Crystal record: Nb3VCr2Co2 (Cmcm)

This crystal was built from V2CrCo (P4/mmm) by replacing 75% of the V by Nb in an ordered pattern, then rearranging the Nb and V atoms into a pattern of space group Cmcm.

Method
We optimised the atoms and lattice with plane-wave r2SCAN in our DFT code, keeping the symmetry. We then ran the hybrid HSE06 (our DFT code) on the result. For comparison we relaxed it with PBEsol (our DFT code).

Computing times, on virtual CPUs of a shared AMD EPYC server
Method | k-points | One run
r2SCAN (our DFT code) | 5×5×5 | 88 s on 1 CPU
r2SCAN (VASP) | 5×5×5 | not given
PBEsol (our DFT code) | 5×5×5 | 52 s on 1 CPU
r2SCAN+rVV10 (our DFT code) | 5×5×5 | 81 s on 1 CPU
HSE06 (our DFT code) | 5×5×5 | 2.6 min on 8 CPUs
HSE12s (our DFT code) | 5×5×5 | 3.4 min on 8 CPUs
One run is the wall time to compute the 16-atom cell from scratch, at fixed geometry with those k-points, plus any analysis of its bands, orbitals and charges, which differs between methods.

The properties listed below are for a state with no moment on Co or Cr. HSE06 tends to make a metal's bands too wide and its moments too large, so a GGA is often nearer to measurement. The density of states is a broadened average over interpolated bands, and can be 20% or more from the value at the Fermi level itself.

Structure
The crystal is orthorhombic (Cmcm). Its primitive cell in fractional coordinates:
a, b, c = 6.203, 5.981, 6.676 Å; α, β, γ = 90°, 117.68°, 90°
Nb 0.8704 0 0.7408
Nb 0.383 0.5 0.766
Nb 0.8745 0.5 0.7491
Nb 0.6319 0 0.2639
Nb 0.6361 0.5 0.2722
Nb 0.1235 0 0.247
V 0.3862 0 0.7724
V 0.1203 0.5 0.2405
Cr 0.2532 0.25 0.0065
Cr 0.7532 0.75 0.0065
Cr 0.7532 0.25 0.0065
Cr 0.2532 0.75 0.0065
Co 0.0402 0.25 0.5065
Co 0.4663 0.75 0.5065
Co 0.4663 0.25 0.5065
Co 0.0402 0.75 0.5065

Properties
Formation energy (eV/atom): r2SCAN gives 0.080, PBEsol gives −0.040
Volume per atom (Å³): r2SCAN gives 13.71, PBEsol gives 13.44
Bulk modulus (GPa): PBEsol gives 225
Density of states within 0.4 eV of E_F (states/eV per atom): r2SCAN gives 0.88, HSE06 gives 0.50, PBEsol gives 0.96
Shear modulus (GPa): PBEsol gives 59
Debye temperature from elasticity (K): PBEsol gives 373

It has no band gap in r2SCAN. It has none in HSE06 or HSE12s either.

Stability
At 0 K, PBEsol finds no imaginary vibration at the zone centre. In r2SCAN another ordering, of space group Cmmm, lies 15 meV/atom lower.